Magnetic moments of K2HgNiF6 (Fm-3m)

The starting structure is Materials Project mp-1112157.

VASP relaxed the atoms and the lattice in PBE+U, with PBE PAW potentials (F, K_sv, Ni_pv, Hg), a 520 eV cutoff, Gaussian smearing of 0.05 eV, U = 6.2 eV on Ni d and 4×4×3 k-points along the computed cell's own vectors. r2SCAN was run once at that geometry, with no U, from the same starting spins. The spins are collinear and spin–orbit coupling is left out, so no moment has an orbital part. An atom's moment is the part within a sphere round it, so the atoms' moments needn't add up to the cell's. In a test, such moments on V to Ni lay typically 0.2 to 0.4 μB from measured ordered moments. In a test, a search of spin orders like the one below ended with antiparallel spins for three in four known antiferromagnets, and with parallel ones for seven in eight ferromagnets.

Computing times, on virtual CPUs of a shared Intel Xeon server
Method | k-points | Work | Runs | Total CPU time
PBE+U (VASP) | 4×4×3 | 1 cell of 20 atoms, relaxed | 8 | 3.4 h
r2SCAN (VASP) | 4×4×3 | 1 cell of 20 atoms, fixed geometry | 1 | 66 min
A total includes any relaxation, mostly from another method's geometry, and further runs for band edges, spin states, other properties or references, whose cells and meshes can differ.

A machine-learned potential finds that the relaxed structure, once disturbed, distorts and gains about 11 meV per atom or more. The PBE+U formation energy is against the pure elements, each relaxed by the same method but with no U on Ni. It includes the fitted corrections of Wang et al. (2021) that the Materials Project uses: −0.462 eV for each F and −2.541 eV for each Ni. In a test on known compounds, such values lay typically 0.05 eV per atom from measured enthalpies, and over 0.18 in one case of ten. It doesn't show whether the crystal is stable against other compounds.

Property | Method and value
Net spin moment of the 20-atom cell | PBE+U gives 0.00 μB, r2SCAN gives 0.00 μB
Formation energy | PBE+U gives −2.439 eV/atom
Volume | PBE+U gives 16.17 Å³ per atom

In PBE+U the state given has antiparallel spins that cancel, and a gap at the computed k-points. Its spins started with sizes of 3 μB on Ni. The cell was doubled to hold this order. The crystal was first relaxed from a start with parallel spins, and two other patterns of signs were then tried at that geometry. The lower lay 8 meV per atom of Ni below the first state, so it was relaxed in its turn and is the one given. The first had parallel spins, with a net moment of 4.00 μB for this cell. So small a difference leaves the true order open. The relaxation kept the symmetry of the atoms and their starting spins. Any distortions of under 0.02 Å were then averaged out.

The crystal is cubic (Fm-3m). Its 20-atom cell in JSON:
{"lattice_angstrom": [[0.0, 4.3239, 4.3239], [0.0, -4.3239, 4.3239], [8.6478, 0.0, 0.0]], "species": ["F", "F", "F", "F", "F", "F", "F", "F", "F", "F", "F", "F", "K", "K", "K", "K", "Ni", "Ni", "Hg", "Hg"], "fractional": [[0.7334, 0.7334, 0.5], [0.0, 0.0, 0.7666], [0.2666, 0.2666, 0.5], [0.7334, 0.2666, 0.5], [0.2666, 0.7334, 0.5], [0.0, 0.0, 0.2334], [0.2334, 0.2334, 0.0], [0.5, 0.5, 0.2666], [0.7666, 0.7666, 0.0], [0.2334, 0.7666, 0.0], [0.7666, 0.2334, 0.0], [0.5, 0.5, 0.7334], [0.5, 0.0, 0.25], [0.5, 0.0, 0.75], [0.0, 0.5, 0.75], [0.0, 0.5, 0.25], [0.0, 0.0, 0.0], [0.5, 0.5, 0.5], [0.0, 0.0, 0.5], [0.5, 0.5, 0.0]]}

Spin moments in μB, in the same order of atoms:
PBE+U: −0.01 0.01 −0.01 −0.01 −0.01 0.01 0.01 −0.01 0.01 0.01 0.01 −0.01 0.00 0.00 0.00 0.00 1.82 −1.82 −0.01 0.01
r2SCAN: −0.02 0.02 −0.02 −0.02 −0.02 0.02 0.02 −0.02 0.02 0.02 0.02 −0.02 0.00 0.00 0.00 0.00 1.73 −1.73 −0.01 0.01